Relaxed structures from a DFT study of interstitial W in MoSi2 (P6222)

They can include metastable forms and reference structures, such as a clean host or a free molecule. Learned potentials proposed many of the starting structures, and made any amorphous part.

A periodic cell (Mo24Si48W, charge +1, atomic moments summing to 0.8 μB), relaxed in r2SCAN:
73
Lattice="0 -7.9397 -6.5772 0 -7.9397 6.5772 -9.1679 0 -6.5772" pbc="T T T"
Si -8.053 -8.6 -10.977
Mo -8.05 -9.926 -8.805
Si -5.878 -8.671 -8.837
Si -8.068 -7.307 -8.83
Mo -5.807 -5.948 -8.786
Si -8.012 -4.616 -8.797
Si -3.965 -7.479 -8.338
Si -9.061 -6.505 -6.778
Si -6.896 -13.205 -6.592
Mo -9.153 -11.856 -6.559
Mo -4.62 -11.858 -6.616
Si -6.881 -10.611 -6.592
Si -4.633 -9.28 -6.576
Mo -6.892 -7.954 -6.581
Mo -2.283 -7.969 -6.573
Si -6.891 -5.243 -6.588
Mo -4.587 -3.989 -6.579
Si -6.875 -2.709 -6.588
Si -9.132 -14.623 -6.544
Si -9.133 -1.342 -6.504
Si -4.693 -6.524 -6.419
Si -5.764 -15.221 -4.425
Mo -8.047 -13.896 -4.404
Si -5.81 -12.534 -4.422
Si -8.027 -11.255 -4.397
Si -3.426 -11.276 -4.387
Mo -5.734 -9.927 -4.386
Mo -1.157 -9.935 -4.399
Si -3.461 -8.605 -4.409
Si -5.715 -7.302 -4.356
Si -1.148 -7.311 -4.391
Mo -7.983 -5.95 -4.392
Mo -3.447 -5.96 -4.382
Si -5.763 -4.611 -4.376
Si -1.162 -4.619 -4.412
Si -3.413 -3.371 -4.388
Si -8.052 -3.348 -4.39
Mo -5.785 -2.02 -4.429
Si -7.883 -8.654 -4.32
Si -3.409 -12.672 -2.23
Si -5.74 -11.282 -2.216
Si -1.196 -11.269 -2.219
Mo -7.993 -9.967 -2.165
Mo -3.462 -9.937 -2.216
Si -5.723 -8.602 -2.204
Si -1.15 -8.607 -2.199
Si -8.03 -7.278 -2.176
Si -3.474 -7.313 -2.216
Mo -5.737 -5.96 -2.202
Mo -1.168 -5.96 -2.235
Si -7.959 -4.596 -2.181
Si -3.443 -4.624 -2.185
Si -1.206 -3.375 -2.213
Si -5.755 -3.313 -2.209
Mo -3.458 -1.996 -2.206
Mo -0.993 -13.772 -2.013
Si -4.657 -9.283 -0.096
Si -4.626 -6.687 -0.069
Si -2.305 -13.201 0.011
Si -2.298 -10.621 -0.03
Si -0.001 -9.288 -0.044
Mo -6.885 -7.964 -0.007
Mo -2.333 -7.977 -0.03
Si -2.324 -5.264 -0.034
Mo -0.024 -3.988 -0.009
Si -2.302 -2.683 -0.004
Si -0.623 -7.511 1.681
Si -3.622 -8.808 1.993
Mo -3.621 -5.855 1.991
Mo -1.159 -9.948 2.178
Si -1.209 -4.744 2.214
W -2.275 -7.409 3.273
Si -0.98 -8.826 4.565

A periodic cell (Mo54Si108W, charge +1, atomic moments summing to 0.9 μB), relaxed in r2SCAN:
163
Lattice="0 0 13.1544 13.7519 0 0 6.876 11.9095 0" pbc="T T T"
Mo 11.471 0.02 0.007
Si 13.805 1.294 0.047
Mo 4.608 3.96 0
Si 16.077 5.222 0.027
Si 13.769 6.641 0.049
Mo 11.429 7.934 0.019
Si 18.309 9.254 0
Si 6.878 10.617 0.006
Mo 9.189 11.893 0.001
Si 2.377 2.596 0.062
Si 11.511 2.686 0.077
Mo 13.966 3.809 0.163
Si 10.552 5.795 0.792
Si 3.475 0.647 2.209
Si 8.05 0.633 2.186
Si 12.658 0.627 2.205
Mo 5.75 1.973 2.189
Mo 10.308 1.963 2.194
Si 3.467 3.305 2.213
Si 7.975 3.294 2.164
Si 12.629 3.291 2.215
Si 5.764 4.615 2.201
Si 14.988 4.585 2.25
Mo 3.465 5.949 2.208
Mo 8.062 5.962 2.196
Mo 12.569 5.95 2.231
Si 5.71 7.286 2.195
Si 14.888 7.27 2.209
Si 8.024 8.598 2.18
Si 12.644 8.604 2.192
Si 17.208 8.576 2.185
Mo 5.728 9.915 2.188
Mo 10.32 9.933 2.199
Mo 14.9 9.91 2.178
Si 17.173 11.242 2.183
Si 8.019 11.254 2.204
Si 12.599 11.259 2.189
Mo 1.229 1.915 2.281
Si 10.271 7.432 2.383
Si 10.238 4.418 2.486
Si 1.131 0.616 4.403
Si 5.722 0.642 4.389
Si 10.293 0.612 4.383
Mo 3.475 1.981 4.408
Mo 8.023 1.972 4.39
Mo 12.598 1.962 4.385
Si 5.754 3.308 4.391
Si 14.949 3.302 4.399
Si 3.438 4.611 4.391
Si 8.002 4.605 4.394
Si 12.581 4.593 4.388
Mo 10.302 5.95 4.438
Mo 14.908 5.95 4.385
Mo 5.749 5.951 4.378
Si 8.038 7.299 4.384
Si 12.63 7.296 4.388
Si 17.218 7.289 4.384
Si 5.707 8.586 4.381
Si 14.884 8.588 4.384
Mo 8.024 9.918 4.381
Mo 12.619 9.926 4.381
Mo 17.191 9.919 4.377
Si 19.499 11.245 4.385
Si 10.349 11.274 4.388
Si 14.917 11.25 4.383
Si 10.317 3.21 4.495
Si 10.3 8.648 4.458
Mo 13.765 3.942 6.539
Si 13.767 6.658 6.549
Si 4.6 1.296 6.581
Si 9.165 1.289 6.595
Si 13.763 1.283 6.566
Si 11.445 2.623 6.557
Si 2.311 2.665 6.578
Si 6.875 2.664 6.58
Mo 4.588 3.974 6.578
Mo 9.164 3.951 6.591
Si 11.458 5.246 6.564
Si 6.862 5.26 6.562
Si 16.061 5.273 6.557
Si 4.584 6.639 6.568
Si 9.151 6.657 6.567
Mo 16.051 7.946 6.567
Mo 6.862 7.959 6.557
Mo 11.46 7.966 6.565
Si 13.758 9.247 6.583
Si 18.334 9.241 6.575
Si 9.159 9.261 6.576
Si 6.871 10.603 6.573
Si 11.471 10.613 6.577
Si 16.047 10.601 6.579
Mo 9.172 11.907 6.571
Mo 13.764 11.906 6.582
Mo 18.336 11.904 6.582
Si 12.586 3.176 8.598
Mo 12.634 5.992 8.649
Si 14.954 4.607 8.706
Mo 7.962 5.977 8.702
Si 5.694 7.301 8.745
Si 10.256 7.337 8.711
Si 8.017 8.638 8.717
Mo 10.302 9.947 8.75
Si 3.468 0.646 8.76
Si 8.04 0.65 8.78
Si 12.633 0.625 8.791
Mo 1.165 1.979 8.751
Mo 5.734 1.983 8.763
Mo 10.325 1.998 8.792
Si 3.433 3.315 8.768
Si 7.991 3.329 8.765
Si 5.743 4.623 8.754
Si 10.326 4.634 8.753
Mo 17.185 5.956 8.762
Si 14.889 7.3 8.756
Si 12.625 8.583 8.77
Si 17.2 8.597 8.769
Mo 14.9 9.927 8.779
Mo 19.471 9.935 8.77
Si 8.005 11.273 8.763
Si 12.59 11.259 8.771
Si 17.166 11.27 8.776
Si 13.016 4.426 10.439
Mo 10.17 6.056 10.816
Si 7.916 7.355 10.805
Si 5.752 3.322 10.948
Si 7.975 4.652 10.907
Mo 14.89 5.939 10.939
Mo 5.71 5.962 10.949
Si 12.558 7.178 10.946
Si 10.265 8.608 10.912
Si 1.134 0.638 10.962
Si 5.727 0.635 10.954
Si 10.301 0.675 10.972
Mo 3.467 1.965 10.955
Mo 8.025 1.996 10.952
Mo 12.652 2.001 10.966
Si 10.377 3.415 10.978
Si 3.426 4.617 10.96
Si 17.195 7.29 10.957
Si 5.667 8.607 10.954
Si 14.837 8.566 10.956
Mo 8.007 9.941 10.953
Mo 12.591 9.911 10.952
Mo 17.183 9.934 10.966
Si 10.341 11.257 10.955
Si 14.924 11.265 10.962
Si 19.504 11.278 10.974
Si 15.03 3.241 11.052
W 12.003 4.995 12.375
Si 8.878 6.749 12.87
Si 9.181 1.318 13.14
Si 6.878 2.662 13.129
Mo 9.119 4.015 13.132
Si 13.742 9.218 13.134
Si 9.169 9.271 13.145
Si 11.469 10.603 13.146
Si 16.039 10.614 13.147
Si 4.612 1.283 13.152
Si 6.837 5.252 13.153
Si 4.567 6.634 13.151
Mo 16.03 7.916 13.151
Mo 6.831 7.96 13.15
Mo 13.763 11.905 13.151

A periodic cell (Mo54Si108W, charge +2), relaxed in r2SCAN:
163
Lattice="0 0 13.1544 13.7519 0 0 6.876 11.9095 0" pbc="T T T"
Mo 11.465 0.011 0.006
Mo 6.914 0.054 0.048
Si 4.597 1.305 0.001
Si 9.172 1.308 0.012
Si 13.757 1.304 0
Si 2.304 2.664 0.004
Si 6.887 2.663 0.009
Si 11.463 2.67 0.01
Mo 4.595 3.967 0
Mo 9.17 3.987 0.006
Mo 13.758 3.963 0.006
Si 16.081 5.245 0.018
Si 6.871 5.263 0.007
Si 11.472 5.267 0.008
Si 4.59 6.631 0.013
Si 9.143 6.606 0.032
Mo 6.864 7.935 0.025
Mo 11.482 7.906 0.006
Mo 16.076 7.93 0.03
Si 18.338 9.24 0.017
Si 11.474 10.64 0.024
Si 16.06 10.623 0.02
Mo 9.168 11.907 0
Si 13.831 6.596 0.098
Si 13.812 9.215 0.058
Si 9.043 9.377 0.18
Si 3.465 0.662 2.195
Si 8.054 0.666 2.202
Si 12.626 0.66 2.193
Mo 1.15 1.985 2.188
Mo 5.728 1.997 2.204
Mo 10.318 1.996 2.197
Si 3.429 3.318 2.195
Si 8.001 3.317 2.194
Si 12.59 3.321 2.194
Si 5.753 4.613 2.197
Si 10.338 4.617 2.197
Si 14.928 4.61 2.201
Mo 3.447 5.948 2.202
Mo 8.022 5.951 2.198
Mo 12.614 5.953 2.204
Si 5.702 7.285 2.193
Si 10.301 7.288 2.187
Si 14.907 7.286 2.214
Si 8.014 8.572 2.233
Si 12.632 8.589 2.201
Si 17.225 8.593 2.202
Mo 10.325 9.931 2.209
Mo 14.91 9.925 2.206
Mo 19.48 9.931 2.197
Si 7.993 11.276 2.2
Si 12.597 11.278 2.193
Si 17.178 11.27 2.198
Si 14.908 8.57 4.343
Si 1.115 0.666 4.376
Si 5.703 0.662 4.383
Si 10.295 0.66 4.385
Mo 3.441 1.998 4.374
Mo 8.019 1.986 4.389
Mo 12.603 1.996 4.38
Si 5.74 3.318 4.383
Si 10.33 3.322 4.384
Si 14.92 3.317 4.383
Si 3.416 4.613 4.381
Si 7.992 4.611 4.377
Si 12.582 4.616 4.38
Mo 5.722 5.948 4.375
Mo 10.306 5.953 4.372
Mo 14.9 5.951 4.377
Si 8.014 7.286 4.364
Si 12.619 7.288 4.389
Si 17.22 7.286 4.384
Si 5.696 8.593 4.375
Si 10.285 8.588 4.375
Mo 8.011 9.927 4.372
Mo 12.595 9.931 4.367
Mo 17.192 9.932 4.379
Si 10.323 11.278 4.385
Si 14.927 11.276 4.378
Si 19.495 11.27 4.379
Si 13.885 9.386 6.389
Mo 2.252 0.049 6.534
Si 9.09 6.595 6.482
Si 13.776 6.597 6.539
Mo 6.844 7.93 6.549
Si 9.108 9.215 6.52
Mo 11.454 0.008 6.572
Si 4.569 1.303 6.577
Si 9.162 1.303 6.577
Si 13.747 1.306 6.565
Si 2.281 2.661 6.568
Si 6.863 2.664 6.574
Si 11.456 2.668 6.566
Mo 4.573 3.966 6.577
Mo 9.16 3.961 6.572
Mo 13.75 3.985 6.573
Si 6.839 5.245 6.559
Si 11.447 5.265 6.568
Si 16.049 5.261 6.57
Si 4.578 6.63 6.564
Mo 11.433 7.903 6.568
Mo 16.055 7.933 6.553
Si 18.334 9.239 6.559
Si 6.859 10.621 6.557
Si 11.443 10.636 6.556
Si 16.087 10.633 6.582
Mo 13.75 11.905 6.58
Si 13.146 8.376 8.28
Si 10.117 7.081 8.576
Mo 10.128 10.035 8.593
Mo 7.968 5.923 8.737
Si 7.975 8.604 8.729
Si 7.939 11.301 8.744
Si 8.041 0.647 8.776
Si 3.441 0.652 8.771
Si 12.611 0.665 8.761
Mo 5.731 1.971 8.768
Mo 10.314 1.987 8.766
Mo 14.882 1.995 8.772
Si 3.412 3.298 8.764
Si 7.986 3.299 8.761
Si 12.592 3.308 8.757
Si 5.734 4.579 8.768
Si 10.331 4.562 8.766
Si 14.919 4.603 8.772
Mo 3.452 5.939 8.774
Mo 12.619 5.928 8.788
Si 15.066 7.224 8.843
Si 5.694 7.28 8.753
Si 17.239 8.601 8.76
Mo 14.97 9.924 8.77
Mo 19.465 9.926 8.758
Si 12.562 11.168 8.803
Si 17.186 11.272 8.779
W 11.476 8.471 9.862
Mo 10.302 5.935 10.941
Si 7.862 7.224 10.898
Si 10.358 11.176 10.933
Si 1.126 0.648 10.957
Si 5.727 0.652 10.961
Si 10.307 0.665 10.971
Mo 3.436 1.973 10.963
Mo 8.037 1.995 10.959
Mo 12.605 1.986 10.965
Si 5.756 3.299 10.968
Si 10.327 3.31 10.975
Si 14.934 3.299 10.972
Si 3.435 4.58 10.964
Si 8 4.604 10.96
Si 12.588 4.559 10.964
Mo 5.716 5.94 10.958
Mo 14.952 5.92 10.996
Si 17.226 7.282 10.98
Si 5.682 8.601 10.971
Si 14.94 8.605 11.005
Mo 7.949 9.927 10.961
Mo 17.206 9.926 10.974
Si 14.977 11.299 10.989
Si 19.484 11.273 10.955
Mo 12.786 10.035 11.145
Si 12.802 7.069 11.161
Si 9.79 8.396 11.422
Si 6.836 10.634 13.151

A periodic cell (Mo54Si108W), relaxed in r2SCAN:
163
Lattice="0 0 13.1544 13.7519 0 0 6.876 11.9095 0" pbc="T T T"
Mo 11.464 0.012 0.007
Si 9.174 1.312 0
Si 13.756 1.305 -0.001
Mo 9.17 3.963 -0.001
Mo 6.884 7.957 0.001
Mo 16.06 7.965 0
Si 9.159 9.248 -0.001
Si 18.345 9.257 0.003
Si 6.875 10.621 0.007
Si 16.074 10.633 0.001
Mo 9.18 11.902 0.011
Si 12.761 8.752 1.904
Si 10.152 7.237 1.982
Si 14.974 4.59 2.14
Mo 3.545 5.925 2.101
Mo 12.578 5.996 2.135
Si 3.471 0.644 2.183
Si 8.06 0.65 2.197
Si 12.636 0.665 2.198
Mo 1.164 1.972 2.176
Mo 5.75 1.972 2.194
Mo 10.327 1.993 2.2
Si 3.455 3.293 2.17
Si 8.005 3.315 2.191
Si 12.607 3.329 2.17
Si 5.756 4.61 2.171
Si 10.319 4.593 2.187
Mo 8.005 5.956 2.168
Si 5.723 7.286 2.177
Si 14.92 7.275 2.174
Si 8.022 8.606 2.205
Si 17.246 8.574 2.19
Mo 10.332 9.886 2.189
Mo 14.92 9.938 2.192
Mo 19.488 9.939 2.199
Si 8.004 11.272 2.19
Si 12.602 11.289 2.22
Si 17.189 11.271 2.201
Si 11.681 7.818 3.587
Mo 15.156 5.866 4.226
Si 3.515 4.591 4.324
Si 12.558 4.611 4.323
Mo 10.27 5.967 4.33
Si 14.881 8.529 4.336
Si 1.121 0.677 4.388
Si 5.722 0.653 4.41
Si 10.286 0.658 4.39
Mo 3.461 1.97 4.384
Mo 8.028 1.985 4.38
Mo 12.616 2.02 4.382
Si 5.776 3.311 4.384
Si 10.341 3.345 4.399
Si 14.978 3.334 4.356
Si 8.004 4.623 4.384
Mo 5.754 5.953 4.38
Si 8.011 7.275 4.389
Si 17.237 7.255 4.357
Si 5.703 8.589 4.379
Mo 12.556 9.94 4.409
Mo 17.188 9.916 4.379
Mo 7.976 9.97 4.387
Si 14.912 11.242 4.402
Si 10.335 11.309 4.387
Si 19.476 11.289 4.385
Si 10.039 8.792 4.681
W 13.07 6.899 5.147
Si 16.173 5.242 6.495
Si 13.721 9.109 6.537
Mo 2.274 0.021 6.588
Mo 6.872 0.006 6.587
Mo 11.45 0.01 6.575
Si 4.585 1.305 6.589
Si 9.168 1.304 6.574
Si 13.745 1.331 6.581
Si 2.295 2.679 6.574
Si 6.894 2.663 6.581
Si 11.459 2.724 6.579
Mo 4.616 3.965 6.583
Mo 9.166 3.992 6.587
Mo 13.761 3.997 6.599
Si 6.882 5.272 6.583
Si 11.511 5.393 6.589
Si 4.601 6.648 6.575
Si 9.138 6.66 6.619
Mo 16.092 7.935 6.599
Mo 6.857 7.955 6.588
Si 18.334 9.246 6.573
Si 6.839 10.648 6.585
Si 11.427 10.614 6.629
Si 16.023 10.597 6.571
Mo 11.29 8.02 6.727
Si 9.049 9.327 6.743
Si 14.134 6.416 7.074
Si 3.453 0.661 8.783
Si 8.041 0.66 8.76
Si 12.618 0.664 8.769
Mo 5.734 1.99 8.774
Mo 10.315 1.991 8.759
Mo 14.899 1.999 8.776
Si 3.434 3.319 8.769
Si 8.005 3.324 8.766
Si 12.586 3.319 8.778
Si 5.759 4.62 8.778
Si 10.341 4.631 8.765
Si 14.948 4.61 8.817
Mo 3.469 5.948 8.792
Mo 7.999 5.962 8.785
Si 5.707 7.289 8.776
Si 10.235 7.31 8.828
Si 7.988 8.595 8.824
Si 12.614 8.606 8.768
Si 17.245 8.611 8.758
Mo 14.89 9.93 8.758
Mo 19.476 9.94 8.774
Mo 10.267 9.977 8.84
Si 7.988 11.281 8.796
Si 12.581 11.268 8.77
Si 17.162 11.27 8.763
Mo 12.593 5.921 8.88
Si 15.012 7.374 8.93
Si 14.925 11.277 10.946
Si 1.126 0.66 10.971
Si 5.713 0.657 10.957
Si 10.3 0.66 10.958
Mo 3.434 1.984 10.96
Mo 8.028 1.984 10.954
Mo 12.603 1.986 10.966
Si 5.76 3.317 10.956
Si 10.329 3.321 10.951
Si 14.923 3.317 10.975
Si 3.428 4.612 10.962
Si 8 4.615 10.958
Si 12.578 4.608 10.984
Mo 5.733 5.961 10.97
Mo 10.289 5.95 10.97
Mo 14.926 5.966 10.992
Si 8.014 7.296 10.959
Si 12.648 7.317 10.964
Si 17.229 7.297 10.972
Si 5.71 8.606 10.969
Si 10.266 8.604 10.968
Si 14.908 8.631 10.98
Mo 7.993 9.936 10.985
Mo 12.614 9.943 10.951
Mo 17.195 9.937 10.957
Si 10.334 11.287 10.978
Si 19.5 11.274 10.966
Si 13.837 9.313 13.046
Si 4.597 1.308 13.147
Si 2.305 2.664 13.147
Si 6.884 2.666 13.147
Si 11.46 2.672 13.149
Mo 4.604 3.941 13.125
Si 6.867 5.254 13.146
Si 11.452 5.267 13.144
Si 16.075 5.26 13.141
Si 9.111 6.609 13.071
Si 4.614 6.66 13.136
Si 13.768 6.66 13.144
Mo 11.456 7.962 13.096
Si 11.472 10.62 13.148
Mo 6.888 0.01 13.152
Mo 13.76 3.97 13.151

A periodic cell (Mo24Si48W), relaxed in r2SCAN:
73
Lattice="0 -7.9397 -6.5772 0 -7.9397 6.5772 -9.1679 0 -6.5772" pbc="T T T"
Si -7.978 -8.585 -10.97
Mo -7.992 -9.909 -8.75
Si -7.988 -7.251 -8.776
Mo -5.661 -5.937 -8.762
Si -7.936 -4.604 -8.774
Si -5.851 -8.723 -8.575
Si -9.111 -14.55 -6.601
Si -6.83 -13.181 -6.62
Mo -9.122 -11.896 -6.608
Si -6.832 -10.613 -6.562
Si -9.162 -9.18 -6.574
Si -4.519 -9.234 -6.562
Si -9.116 -6.6 -6.576
Si -6.831 -5.234 -6.588
Mo -9.11 -3.957 -6.577
Si -6.855 -2.659 -6.563
Si -9.128 -1.277 -6.598
Mo -6.839 -7.894 -6.54
Mo -2.22 -7.933 -6.526
Si -4.583 -6.573 -6.517
Si -5.847 -14.977 -4.644
Mo -7.968 -13.875 -4.432
Si -5.695 -12.486 -4.384
Si -7.936 -11.257 -4.368
Si -3.366 -11.242 -4.429
Mo -5.69 -9.897 -4.427
Mo -1.082 -9.922 -4.413
Si -8.024 -8.595 -4.391
Si -3.416 -8.568 -4.409
Si -5.689 -7.259 -4.392
Si -1.059 -7.266 -4.407
Mo -7.995 -5.931 -4.391
Mo -3.399 -5.947 -4.405
Si -5.725 -4.577 -4.385
Si -1.083 -4.605 -4.386
Si -7.992 -3.314 -4.388
Si -3.29 -3.429 -4.263
Mo -5.791 -1.97 -4.338
Si -1.111 -11.257 -2.263
Mo -3.41 -9.928 -2.299
Si -5.716 -8.552 -2.284
Si -1.015 -8.561 -2.274
Si -3.464 -7.267 -2.286
Mo -1.033 -5.904 -2.274
Mo -1.087 -13.868 -2.199
Si -3.388 -12.471 -2.235
Si -5.707 -11.233 -2.186
Mo -7.928 -9.91 -2.168
Si -8.035 -7.277 -2.232
Mo -5.702 -5.932 -2.233
Si -7.946 -4.605 -2.206
Si -3.356 -4.636 -2.161
Si -1.089 -3.36 -2.17
Si -5.719 -3.34 -2.193
Mo -3.397 -2.013 -2.136
Si -3.254 -14.893 -1.886
Mo -2.172 -7.739 -0.293
Si -2.147 -10.562 -0.159
Si -4.756 -9.303 -0.246
Mo -6.867 -7.902 -0.073
Si -4.493 -6.637 -0.069
Si -2.239 -13.136 0.025
Mo -4.518 -11.83 0.036
Si -2.231 -5.261 -0.046
Mo -4.529 -3.967 -0.009
Si -2.215 -2.672 -0.007
W -3.188 -9.138 1.445
Si -1.198 -7.401 2.168
Mo -3.425 -5.925 2.156
Si -1.124 -4.643 2.155
Mo -0.944 -10.068 2.313
Si -4.291 -8.06 3.132
Si -1.09 -8.6 4.381

A periodic cell (Mo24Si48W), relaxed in r2SCAN:
73
Lattice="0 -7.9397 -6.5772 0 -7.9397 6.5772 -9.1679 0 -6.5772" pbc="T T T"
Si -8.056 -8.62 -10.99
Si -5.936 -8.372 -8.984
Mo -8.054 -10.023 -8.888
Mo -5.753 -5.938 -8.825
Si -8.019 -4.65 -8.767
Si -8.116 -7.307 -8.749
W -5.273 -10.093 -7.638
Si -4.547 -6.469 -6.687
Si -9.151 -14.607 -6.594
Si -6.897 -13.271 -6.576
Mo -2.256 -7.905 -6.588
Si -9.161 -6.65 -6.557
Si -6.934 -5.299 -6.614
Mo -9.167 -3.991 -6.583
Si -6.878 -2.702 -6.574
Mo -6.86 -7.871 -6.472
Si -7.149 -10.623 -6.421
Si -4.506 -8.654 -6.029
Si -5.714 -15.194 -4.475
Si -5.708 -4.775 -4.541
Mo -8.039 -13.93 -4.388
Si -5.783 -12.575 -4.378
Si -3.439 -11.289 -4.404
Mo -5.767 -9.955 -4.375
Mo -1.191 -9.944 -4.432
Si -8.07 -8.614 -4.382
Si -1.096 -7.284 -4.402
Mo -8.056 -5.967 -4.386
Mo -3.423 -5.965 -4.374
Si -1.169 -4.647 -4.377
Si -8.045 -3.38 -4.407
Si -3.393 -3.342 -4.419
Mo -5.744 -2.002 -4.426
Si -8.063 -11.305 -4.322
Si -5.757 -7.294 -4.342
Si -3.242 -8.574 -4.187
Si -6.074 -3.667 -2.572
Mo -3.238 -1.97 -2.377
Si -3.469 -15.265 -2.226
Mo -1.151 -13.925 -2.2
Si -3.405 -12.586 -2.23
Si -5.77 -11.269 -2.195
Si -1.171 -11.286 -2.216
Mo -3.435 -9.965 -2.176
Mo -8.018 -9.95 -2.19
Si -5.708 -8.643 -2.196
Si -1.112 -8.638 -2.214
Si -8.045 -7.329 -2.209
Si -3.455 -7.281 -2.152
Mo -5.742 -6.048 -2.199
Mo -1.137 -5.99 -2.193
Si -8.112 -4.734 -2.17
Si -3.442 -4.599 -2.194
Si -1.15 -3.345 -2.187
Si -2.282 -13.225 -0.012
Mo -0.028 -11.962 0.006
Mo -4.575 -11.926 -0.018
Si -2.265 -10.639 -0.015
Si -4.592 -9.263 -0.01
Si -0.009 -9.217 -0.042
Mo -6.88 -7.978 -0.004
Mo -2.284 -7.969 -0.016
Si -4.559 -6.713 -0.007
Si -2.29 -5.305 -0.023
Si -2.383 -2.662 -0.049
Si -0.014 -1.326 -0.021
Mo -4.571 -4.192 0.09
Mo -1.091 -9.954 2.134
Si -3.451 -8.582 2.147
Si -1.146 -7.314 2.179
Mo -3.411 -6.01 2.201
Si -1.181 -4.648 2.172
Si -1.083 -8.595 4.355

A periodic cell (Mo24Si48W, charge +2), relaxed in HSE06:
73
Lattice="0 -7.9397 -6.5772 0 -7.9397 6.5772 -9.1679 0 -6.5772" pbc="T T T"
Si -8.052 -8.605 -10.979
Mo -8.041 -9.923 -8.81
Si -5.88 -8.67 -8.839
Si -8.068 -7.31 -8.831
Mo -5.798 -5.961 -8.783
Si -8.01 -4.621 -8.799
Si -3.955 -7.494 -8.333
Si -9.067 -6.511 -6.777
Si -6.899 -13.198 -6.591
Mo -4.625 -11.837 -6.632
Si -6.883 -10.603 -6.591
Si -9.167 -9.288 -6.631
Si -4.631 -9.283 -6.567
Mo -6.89 -7.953 -6.585
Mo -2.288 -7.978 -6.576
Si -6.89 -5.248 -6.588
Mo -4.591 -3.995 -6.578
Si -6.878 -2.709 -6.589
Si -9.133 -14.62 -6.54
Mo -9.152 -11.831 -6.541
Si -9.132 -1.348 -6.507
Si -4.687 -6.523 -6.417
Si -5.769 -15.218 -4.429
Mo -8.043 -13.901 -4.403
Si -5.804 -12.536 -4.422
Si -8.023 -11.256 -4.394
Si -3.432 -11.273 -4.387
Mo -5.738 -9.926 -4.381
Mo -1.156 -9.938 -4.398
Si -3.455 -8.613 -4.404
Si -5.713 -7.302 -4.356
Si -1.149 -7.309 -4.39
Mo -7.987 -5.964 -4.396
Mo -3.441 -5.955 -4.382
Si -5.764 -4.618 -4.378
Si -1.159 -4.624 -4.409
Si -3.42 -3.371 -4.393
Si -8.051 -3.346 -4.391
Mo -5.775 -2.021 -4.423
Si -7.88 -8.657 -4.325
Si -3.408 -12.675 -2.232
Si -5.737 -11.284 -2.214
Si -1.187 -11.269 -2.217
Mo -7.999 -9.963 -2.175
Mo -3.46 -9.939 -2.215
Si -5.724 -8.604 -2.203
Si -1.155 -8.611 -2.205
Si -8.021 -7.279 -2.17
Si -3.473 -7.314 -2.218
Mo -5.737 -5.962 -2.204
Mo -1.171 -5.957 -2.229
Si -7.968 -4.597 -2.179
Si -3.45 -4.628 -2.187
Si -1.199 -3.376 -2.207
Si -5.764 -3.316 -2.211
Mo -3.45 -1.993 -2.239
Mo -0.994 -13.783 -2.009
Si -4.658 -9.29 -0.097
Si -4.632 -6.687 -0.073
Si -2.297 -13.192 0.01
Si -2.299 -10.611 -0.026
Mo -6.89 -7.966 -0.009
Mo -2.322 -7.982 -0.03
Si -2.329 -5.255 -0.035
Mo -0.022 -4 -0.011
Si -2.304 -2.676 -0.006
Si -0.637 -7.518 1.69
Si -3.622 -8.793 1.993
Mo -3.619 -5.86 1.984
Mo -1.167 -9.933 2.218
Si -1.206 -4.747 2.216
W -2.285 -7.38 3.272
Si -0.983 -8.804 4.56

A periodic cell (Mo24Si48W, charge +1, net moment 1 μB), relaxed in HSE06:
73
Lattice="0 -7.9397 -6.5772 0 -7.9397 6.5772 -9.1679 0 -6.5772" pbc="T T T"
Si -8.012 -8.628 -10.933
Mo -8.065 -9.971 -8.783
Si -5.694 -8.619 -8.772
Si -8.065 -7.33 -8.77
Mo -5.74 -5.96 -8.78
Si -8.003 -4.615 -8.756
Si -6.88 -10.657 -6.619
Si -4.589 -9.257 -6.618
Mo -6.87 -7.977 -6.625
Mo -2.332 -7.864 -6.603
Si -9.164 -6.677 -6.6
Si -4.607 -6.665 -6.601
Si -6.875 -5.257 -6.609
Mo -4.594 -3.972 -6.577
Mo -9.161 -3.924 -6.585
Si -6.874 -13.223 -6.535
Si -6.843 -2.671 -6.529
Si -9.116 -1.283 -6.494
Si -8.038 -8.741 -4.568
Si -3.439 -11.241 -4.46
Si -5.679 -7.314 -4.452
Mo -7.998 -5.93 -4.526
Si -5.74 -12.585 -4.39
Si -7.979 -11.275 -4.364
Mo -5.726 -9.953 -4.433
Mo -1.173 -9.921 -4.415
Si -3.486 -8.613 -4.417
Mo -3.4 -5.964 -4.366
Si -5.724 -4.637 -4.381
Si -7.977 -3.354 -4.376
Si -3.44 -3.326 -4.368
Si -5.673 -15.251 -4.34
Mo -8.063 -13.897 -4.335
Mo -5.662 -2.07 -4.293
Si -1.184 -4.485 -4.189
Si -1.233 -7.471 -4.087
Si -7.636 -7.474 -2.737
Si -3.529 -12.517 -2.353
Mo -1.286 -13.795 -2.347
Si -1.194 -11.277 -2.253
Si -3.476 -15.204 -2.247
Si -5.782 -11.265 -2.201
Mo -7.973 -9.904 -2.207
Mo -3.44 -9.946 -2.215
Si -3.463 -7.3 -2.182
Mo -5.736 -6.011 -2.234
Si -8.076 -4.775 -2.215
Si -3.41 -4.614 -2.187
Si -5.797 -3.384 -2.19
Mo -3.396 -1.972 -2.179
Si -5.622 -8.679 -2.102
Si -1.149 -8.707 -2.091
Mo -1.155 -5.959 -2.132
Si -1.151 -3.227 -2.117
W -8.608 -6.934 -0.788
Si -2.554 -13.12 -0.286
Mo -0.03 -11.936 0.037
Si -2.275 -10.609 0.012
Si -0.02 -9.298 -0.037
Mo -2.275 -7.982 0.015
Si -4.568 -6.715 0.008
Si -2.312 -5.256 -0.021
Mo -4.61 -3.99 -0.034
Si -2.282 -2.636 -0.018
Si -4.521 -9.314 0.059
Mo -6.677 -8.125 0.179
Si -0.869 -14.069 0.784
Mo -3.477 -5.948 2.122
Si -1.197 -4.599 2.121
Mo -1.126 -9.911 2.206
Si -3.429 -8.605 2.207
Si -1.13 -7.273 2.169
Si -1.077 -8.486 4.396
